Relaxed structures: In3PBi2

In In3PBi2, every In atom was replaced by Al or Ga. Each began in the structure of In3PBi2, and the atoms and the lattice relaxed within its symmetry.

In3PBi2 (P4/mmm), unstable to distortion according to a learned potential, relaxed in MS-PBEl (VASP):
{"group": "P4/mmm", "cell": {"a": 3.541, "c": 12.398}, "sites": [["Bi", "2h", 0.5, 0.5, 0.182], ["In", "1a", 0, 0, 0], ["In", "2g", 0, 0, 0.3749], ["P", "1d", 0.5, 0.5, 0.5]]}

In3PBi2 (P4/mmm), unstable to distortion according to a learned potential, relaxed in HISS (our DFT code):
{"group": "P4/mmm", "cell": {"a": 3.494, "c": 12.651}, "sites": [["Bi", "2h", 0.5, 0.5, 0.1842], ["In", "1a", 0, 0, 0], ["In", "2g", 0, 0, 0.3774], ["P", "1d", 0.5, 0.5, 0.5]]}

Al3PBi2 (P4/mmm), unstable to distortion according to a learned potential, relaxed in PBEsol (our DFT code):
{"group": "P4/mmm", "cell": {"a": 3.319, "c": 11.511}, "sites": [["Al", "1a", 0, 0, 0], ["Al", "2g", 0, 0, 0.3853], ["Bi", "2h", 0.5, 0.5, 0.1859], ["P", "1d", 0.5, 0.5, 0.5]]}

Al3PBi2 (P4/mmm), unstable to distortion according to a learned potential, relaxed in MS-PBEl (VASP):
{"group": "P4/mmm", "cell": {"a": 3.325, "c": 11.56}, "sites": [["Al", "1a", 0, 0, 0], ["Al", "2g", 0, 0, 0.3851], ["Bi", "2h", 0.5, 0.5, 0.1858], ["P", "1d", 0.5, 0.5, 0.5]]}

Al3PBi2 (P4/mmm), unstable to distortion according to a learned potential, relaxed in HSE06 (our DFT code):
{"group": "P4/mmm", "cell": {"a": 3.292, "c": 11.908}, "sites": [["Al", "1a", 0, 0, 0], ["Al", "2g", 0, 0, 0.3872], ["Bi", "2h", 0.5, 0.5, 0.1862], ["P", "1d", 0.5, 0.5, 0.5]]}

Al3PBi2 (P4/mmm), unstable to distortion according to a learned potential, relaxed in HISS (our DFT code):
{"group": "P4/mmm", "cell": {"a": 3.286, "c": 11.857}, "sites": [["Al", "1a", 0, 0, 0], ["Al", "2g", 0, 0, 0.3878], ["Bi", "2h", 0.5, 0.5, 0.1858], ["P", "1d", 0.5, 0.5, 0.5]]}

Ga3PBi2 (P4/mmm), unstable to distortion according to a learned potential, relaxed in PBEsol (our DFT code):
{"group": "P4/mmm", "cell": {"a": 3.345, "c": 11.697}, "sites": [["Bi", "2h", 0.5, 0.5, 0.1861], ["Ga", "1a", 0, 0, 0], ["Ga", "2g", 0, 0, 0.3845], ["P", "1d", 0.5, 0.5, 0.5]]}

Ga3PBi2 (P4/mmm), unstable to distortion according to a learned potential, relaxed in MS-PBEl (VASP):
{"group": "P4/mmm", "cell": {"a": 3.362, "c": 11.829}, "sites": [["Bi", "2h", 0.5, 0.5, 0.1851], ["Ga", "1a", 0, 0, 0], ["Ga", "2g", 0, 0, 0.3835], ["P", "1d", 0.5, 0.5, 0.5]]}

Ga3PBi2 (P4/mmm), unstable to distortion according to a learned potential, relaxed in HSE06 (our DFT code):
{"group": "P4/mmm", "cell": {"a": 3.397, "c": 11.624}, "sites": [["Bi", "2h", 0.5, 0.5, 0.1871], ["Ga", "1a", 0, 0, 0], ["Ga", "2g", 0, 0, 0.3848], ["P", "1d", 0.5, 0.5, 0.5]]}

Ga3PBi2 (P4/mmm), held on the lattice of In3PBi2, relaxed in r2SCAN (our DFT code):
{"group": "P4/mmm", "cell": {"a": 3.556, "c": 12.434}, "sites": [["Bi", "2h", 0.5, 0.5, 0.166], ["Ga", "1a", 0, 0, 0], ["Ga", "2g", 0, 0, 0.3925], ["P", "1d", 0.5, 0.5, 0.5]]}

Ga3PBi2 (P4/mmm), held on the lattice of In3PBi2, relaxed in PBEsol (our DFT code):
{"group": "P4/mmm", "cell": {"a": 3.514, "c": 12.266}, "sites": [["Bi", "2h", 0.5, 0.5, 0.1823], ["Ga", "1a", 0, 0, 0], ["Ga", "2g", 0, 0, 0.3893], ["P", "1d", 0.5, 0.5, 0.5]]}

Ga3PBi2 (P4/mmm), held on the lattice of In3PBi2, relaxed in MS-PBEl (VASP):
{"group": "P4/mmm", "cell": {"a": 3.54, "c": 12.4}, "sites": [["Bi", "2h", 0.5, 0.5, 0.1755], ["Ga", "1a", 0, 0, 0], ["Ga", "2g", 0, 0, 0.3937], ["P", "1d", 0.5, 0.5, 0.5]]}

Ga3PBi2 (P4/mmm), held on the lattice of In3PBi2, relaxed in HSE06 (our DFT code):
{"group": "P4/mmm", "cell": {"a": 3.506, "c": 12.696}, "sites": [["Bi", "2h", 0.5, 0.5, 0.1823], ["Ga", "1a", 0, 0, 0], ["Ga", "2g", 0, 0, 0.392], ["P", "1d", 0.5, 0.5, 0.5]]}

Ga3PBi2 (P4/mmm), held on the lattice of In3PBi2, relaxed in HISS (our DFT code):
{"group": "P4/mmm", "cell": {"a": 3.493, "c": 12.655}, "sites": [["Bi", "2h", 0.5, 0.5, 0.1818], ["Ga", "1a", 0, 0, 0], ["Ga", "2g", 0, 0, 0.3933], ["P", "1d", 0.5, 0.5, 0.5]]}
